Relaxed structures: MgCdSn2As4

In MgCdSn2As4, every As atom was replaced by Sb or Bi. Each began in the structure of MgCdSn2As4, and the atoms and the lattice relaxed within its symmetry.

MgCdSn2As4 (I-4), relaxed in PBEsol+D3(BJ) (VASP):
{"group": "I-4", "cell": {"a": 6.036, "c": 11.821}, "sites": [["As", "8g", 0.2476, 0.2492, 0.1238], ["Cd", "2d", 0, 0.5, 0.75], ["Mg", "2a", 0, 0, 0], ["Sn", "2b", 0, 0, 0.5], ["Sn", "2c", 0, 0.5, 0.25]]}

MgCdSn2As4 (I-4), relaxed in HISS (our DFT code):
{"group": "I-4", "cell": {"a": 6.089, "c": 11.877}, "sites": [["As", "8g", 0.2447, 0.7474, 0.3763], ["Cd", "2d", 0, 0.5, 0.75], ["Mg", "2a", 0, 0, 0], ["Sn", "2b", 0, 0, 0.5], ["Sn", "2c", 0, 0.5, 0.25]]}

MgCdSn2As4 (I-4), relaxed in LDA (CP2K):
{"group": "I-4", "cell": {"a": 6.043, "c": 11.813}, "sites": [["As", "8g", 0.2477, 0.7484, 0.3758], ["Cd", "2d", 0, 0.5, 0.75], ["Mg", "2a", 0, 0, 0], ["Sn", "2b", 0, 0, 0.5], ["Sn", "2c", 0, 0.5, 0.25]]}

MgCdSn2Sb4 (I-4), relaxed in r2SCAN (our DFT code):
{"group": "I-4", "cell": {"a": 6.565, "c": 12.941}, "sites": [["Cd", "2d", 0, 0.5, 0.75], ["Mg", "2a", 0, 0, 0], ["Sb", "8g", 0.2491, 0.7508, 0.8754], ["Sn", "2b", 0, 0, 0.5], ["Sn", "2c", 0, 0.5, 0.25]]}

MgCdSn2Sb4 (I-4), relaxed in PBEsol+D3(BJ) (VASP):
{"group": "I-4", "cell": {"a": 6.453, "c": 12.737}, "sites": [["Cd", "2d", 0, 0.5, 0.75], ["Mg", "2a", 0, 0, 0], ["Sb", "8g", 0.246, 0.7501, 0.8751], ["Sn", "2b", 0, 0, 0.5], ["Sn", "2c", 0, 0.5, 0.25]]}

MgCdSn2Sb4 (I-4), relaxed in HISS (our DFT code):
{"group": "I-4", "cell": {"a": 6.53, "c": 12.833}, "sites": [["Cd", "2d", 0, 0.5, 0.75], ["Mg", "2a", 0, 0, 0], ["Sb", "8g", 0.2482, 0.7495, 0.3753], ["Sn", "2b", 0, 0, 0.5], ["Sn", "2c", 0, 0.5, 0.25]]}

MgCdSn2Sb4 (I-4), relaxed in HSE06 (our DFT code):
{"group": "I-4", "cell": {"a": 6.562, "c": 12.915}, "sites": [["Cd", "2d", 0, 0.5, 0.75], ["Mg", "2a", 0, 0, 0], ["Sb", "8g", 0.2491, 0.2505, 0.1245], ["Sn", "2b", 0, 0, 0.5], ["Sn", "2c", 0, 0.5, 0.25]]}

MgCdSn2Bi4 (I-4), relaxed in PBEsol (our DFT code):
{"group": "I-4", "cell": {"a": 6.713, "c": 13.274}, "sites": [["Bi", "8g", 0.2454, 0.7499, 0.8751], ["Cd", "2d", 0, 0.5, 0.75], ["Mg", "2a", 0, 0, 0], ["Sn", "2b", 0, 0, 0.5], ["Sn", "2c", 0, 0.5, 0.25]]}

MgCdSn2Bi4 (I-4), relaxed in PBEsol+D3(BJ) (VASP):
{"group": "I-4", "cell": {"a": 6.629, "c": 13.108}, "sites": [["Bi", "8g", 0.244, 0.7504, 0.8753], ["Cd", "2d", 0, 0.5, 0.75], ["Mg", "2a", 0, 0, 0], ["Sn", "2b", 0, 0, 0.5], ["Sn", "2c", 0, 0.5, 0.25]]}

MgCdSn2Bi4 (I-4), relaxed in HISS (our DFT code):
{"group": "I-4", "cell": {"a": 6.708, "c": 13.214}, "sites": [["Bi", "8g", 0.2489, 0.7508, 0.8755], ["Cd", "2d", 0, 0.5, 0.75], ["Mg", "2a", 0, 0, 0], ["Sn", "2b", 0, 0, 0.5], ["Sn", "2c", 0, 0.5, 0.25]]}

MgCdSn2Bi4 (I-4), relaxed in HSE06 (our DFT code):
{"group": "I-4", "cell": {"a": 6.746, "c": 13.307}, "sites": [["Bi", "8g", 0.2479, 0.7512, 0.8756], ["Cd", "2d", 0, 0.5, 0.75], ["Mg", "2a", 0, 0, 0], ["Sn", "2b", 0, 0, 0.5], ["Sn", "2c", 0, 0.5, 0.25]]}

MgCdSn2Bi4 (I-4), relaxed in LDA (CP2K):
{"group": "I-4", "cell": {"a": 6.63, "c": 13.086}, "sites": [["Bi", "8g", 0.247, 0.7497, 0.875], ["Cd", "2d", 0, 0.5, 0.75], ["Mg", "2a", 0, 0, 0], ["Sn", "2b", 0, 0, 0.5], ["Sn", "2c", 0, 0.5, 0.25]]}
